Relaxed structures: La4Te3S

One point defect at a time was put into La4Te3S: S vacancy; Te vacancy (site 2 of 2). The perfect cell has 32 atoms. Its lattice was held, and the atoms relaxed.

La4Te3S (R-3m), relaxed in PBEsol:
{"group": "R-3m", "cell": {"a": 4.363, "c": 44.277}, "sites": [["La", "6c", 0, 0, 0.133], ["La", "6c", 0, 0, 0.3763], ["S", "3b", 0, 0, 0.5], ["Te", "3a", 0, 0, 0], ["Te", "6c", 0, 0, 0.2457]]}

La4Te3S (R-3m), relaxed in r2SCAN+rVV10:
{"group": "R-3m", "cell": {"a": 4.42, "c": 44.639}, "sites": [["La", "6c", 0, 0, 0.133], ["La", "6c", 0, 0, 0.3761], ["S", "3b", 0, 0, 0.5], ["Te", "3a", 0, 0, 0], ["Te", "6c", 0, 0, 0.2458]]}

A neutral S vacancy in La4Te3S (R-3m), 32-atom cell, relaxed in r2SCAN:
{"group": "R-3m", "cell": {"a": 8.883, "c": 44.842}, "sites": [["La", "6c", 0, 0, 0.133], ["La", "6c", 0, 0, 0.3761], ["La", "18h", 0.0009, 0.5005, 0.6232], ["La", "18h", 0.0111, 0.5056, 0.8678], ["S", "9d", 0, 0.5, 0.5], ["Te", "3a", 0, 0, 0], ["Te", "6c", 0, 0, 0.2464], ["Te", "9e", 0, 0.5, 0], ["Te", "18h", 0.0021, 0.501, 0.2456]]}

A neutral S vacancy in La4Te3S (R-3m), 32-atom cell, relaxed in PBEsol:
{"group": "R-3m", "cell": {"a": 8.727, "c": 44.277}, "sites": [["La", "6c", 0, 0, 0.1328], ["La", "6c", 0, 0, 0.3764], ["La", "18h", 0.0011, 0.5005, 0.6229], ["La", "18h", 0.0113, 0.5057, 0.8679], ["S", "9d", 0, 0.5, 0.5], ["Te", "3a", 0, 0, 0], ["Te", "6c", 0, 0, 0.2462], ["Te", "9e", 0, 0.5, 0], ["Te", "18h", 0.0025, 0.5013, 0.2454]]}

A neutral Te vacancy (site 2 of 2) in La4Te3S (R-3m), 32-atom cell, relaxed in r2SCAN:
{"group": "R3m", "cell": {"a": 8.883, "c": 44.842}, "sites": [["La", "3a", 0, 0, 0.1242], ["La", "3a", 0, 0, 0.366], ["La", "3a", 0, 0, 0.6326], ["La", "3a", 0, 0, 0.8764], ["La", "9b", 0.0004, 0.5002, 0.6324], ["La", "9b", 0.0019, 0.501, 0.1245], ["La", "9b", 0.0034, 0.5017, 0.8769], ["La", "9b", 0.167, 0.3341, 0.6998], ["S", "3a", 0, 0, 0.9988], ["S", "9b", 0.1668, 0.3335, 0.3328], ["Te", "3a", 0, 0, 0.5019], ["Te", "3a", 0, 0, 0.746], ["Te", "9b", 0.0001, 0.5001, 0.2541], ["Te", "9b", 0.1668, 0.3335, 0.8337], ["Te", "9b", 0.167, 0.334, 0.0791]]}

A neutral Te vacancy (site 2 of 2) in La4Te3S (R-3m), 32-atom cell, relaxed in PBEsol:
{"group": "R3m", "cell": {"a": 8.727, "c": 44.277}, "sites": [["La", "3a", 0, 0, 0.1239], ["La", "3a", 0, 0, 0.3663], ["La", "3a", 0, 0, 0.6325], ["La", "3a", 0, 0, 0.8766], ["La", "9b", 0.001, 0.5005, 0.6323], ["La", "9b", 0.0022, 0.5011, 0.1243], ["La", "9b", 0.0029, 0.5015, 0.8771], ["La", "9b", 0.167, 0.334, 0.6999], ["S", "3a", 0, 0, 0.9986], ["S", "9b", 0.0005, 0.5003, 0.9994], ["Te", "3a", 0, 0, 0.502], ["Te", "3a", 0, 0, 0.7459], ["Te", "9b", 0.0003, 0.5001, 0.2543], ["Te", "9b", 0.1668, 0.3337, 0.8337], ["Te", "9b", 0.1669, 0.3338, 0.0789]]}

A neutral Te vacancy (site 2 of 2) in La4Te3S (R-3m), 32-atom cell, relaxed in r2SCAN+rVV10:
{"group": "R3m", "cell": {"a": 8.84, "c": 44.639}, "sites": [["La", "3a", 0, 0, 0.1235], ["La", "3a", 0, 0, 0.3675], ["La", "3a", 0, 0, 0.6339], ["La", "3a", 0, 0, 0.8759], ["La", "9b", 0.0006, 0.5003, 0.3678], ["La", "9b", 0.0007, 0.5004, 0.6335], ["La", "9b", 0.1677, 0.3355, 0.2089], ["La", "9b", 0.169, 0.338, 0.4562], ["S", "3a", 0, 0, 0.0014], ["S", "9b", 0.0002, 0.5001, 0.0005], ["Te", "3a", 0, 0, 0.254], ["Te", "3a", 0, 0, 0.4979], ["Te", "9b", 0.0001, 0.5001, 0.4997], ["Te", "9b", 0.0006, 0.5003, 0.2543], ["Te", "9b", 0.1668, 0.3335, 0.0792]]}
